Relaxed structures: Ba2UCu2Se5

In Ba2UCu2Se5, one Se atom in 15 (site 3 of 3) was replaced by P or I. All runs used one cell of 30 atoms, in which the atoms and the lattice relaxed.

Ba2UCu2Se5 (C2/m), spin-polarized, relaxed in PBEsol:
{"group": "C2/m", "cell": {"a": 13.929, "b": 4.155, "c": 9.549, "beta": 115.75}, "sites": [["Ba", "4i", 0.1752, 0, 0.7012], ["Cu", "4i", 0.0515, 0.5, 0.2888], ["Se", "2d", 0, 0.5, 0.5], ["Se", "4i", 0.1173, 0.5, 0.9391], ["Se", "4i", 0.1478, 0, 0.311], ["U", "2a", 0, 0, 0]]}

P substituting for Se (site 3 of 3) in Ba2UCu2Se5 (C2/m), 1 in 15, spin-polarized, relaxed in PBEsol:
{"group": "C2/m", "cell": {"a": 13.957, "b": 12.433, "c": 9.538, "beta": 115.96}, "sites": [["Ba", "4i", 0.1772, 0, 0.7039], ["Ba", "8j", 0.1709, 0.3355, 0.6937], ["Cu", "4i", 0.0474, 0.5, 0.3049], ["Cu", "8j", 0.0508, 0.167, 0.2886], ["P", "2d", 0, 0.5, 0.5], ["Se", "4h", 0, 0.1633, 0.5], ["Se", "4i", 0.1152, 0.5, 0.9396], ["Se", "4i", 0.1466, 0, 0.3099], ["Se", "8j", 0.1174, 0.167, 0.9411], ["Se", "8j", 0.1461, 0.3339, 0.3094], ["U", "2a", 0, 0, 0], ["U", "4g", 0, 0.3335, 0]]}

I substituting for Se (site 3 of 3) in Ba2UCu2Se5 (C2/m), 1 in 15, spin-polarized, relaxed in PBEsol:
{"group": "C2/m", "cell": {"a": 13.954, "b": 12.511, "c": 9.616, "beta": 115.04}, "sites": [["Ba", "4i", 0.1707, 0, 0.6917], ["Ba", "8j", 0.186, 0.3274, 0.7195], ["Cu", "4i", 0.0572, 0.5, 0.2653], ["Cu", "8j", 0.0523, 0.1658, 0.2896], ["I", "2d", 0, 0.5, 0.5], ["Se", "4h", 0, 0.1742, 0.5], ["Se", "4i", 0.1177, 0.5, 0.9383], ["Se", "4i", 0.1487, 0, 0.3099], ["Se", "8j", 0.1161, 0.1652, 0.9337], ["Se", "8j", 0.1484, 0.333, 0.3109], ["U", "2a", 0, 0, 0], ["U", "4g", 0, 0.3313, 0]]}
